Ag5Sn4 (I4/mmm)

Ag5Sn4 was modelled from Ag5Al4 (Immm) by replacing Al by Sn.

Method
The geometry is from PBEsol (VASP, 450 eV cutoff) under symmetry constraints. Values from the machine-learned potential PET-OMAD-S follow a separate relaxation.

Computing times, on virtual CPUs of a shared Intel Xeon server
Method | k-points | One run
PBEsol (VASP) | 9×9×9 | 3.2 min on 2 CPUs
r2SCAN (VASP) | 9×9×9 | 6.2 min on 2 CPUs
SCAN+rVV10 (VASP) | 9×9×9 | 10 min on 2 CPUs
PET-OMAD-S | n/a | under 1 s on 1 CPU
One run is the wall time to compute the 9-atom cell from scratch, at fixed geometry with those k-points, plus any analysis of its bands, orbitals and charges, which differs between methods.

A machine-learned potential finds that this structure, once disturbed, distorts and gains at least 20 meV per atom. The density of states is a broadened average over interpolated bands, and can be 20% or more from the value at the Fermi level itself.

Structure
Tetragonal, I4/mmm (No. 139), with a = 9.401 Å, c = 4.161 Å
Sn 8h (0.335, 0.335, 0)
Ag 2a (0, 0, 0), 8i (0, 0.345, 0)

Stability
At 0 K, PET-OMAD-S finds it unstable, with imaginary vibration in a supercell of 72 atoms (down to 27i cm⁻¹). In PBEsol it is unstable against its elements.

Properties
Property | Method and value
Formation energy (eV/atom) | PBEsol gives 0.043, PET-OMAD-S gives 0.047
Volume per atom (Å³) | PBEsol gives 20.43, PET-OMAD-S gives 20.30
Bulk modulus (GPa) | PET-OMAD-S gives 73
Density of states at E_F (states/eV per atom) | PBEsol gives 0.35

It has no band gap in PBEsol.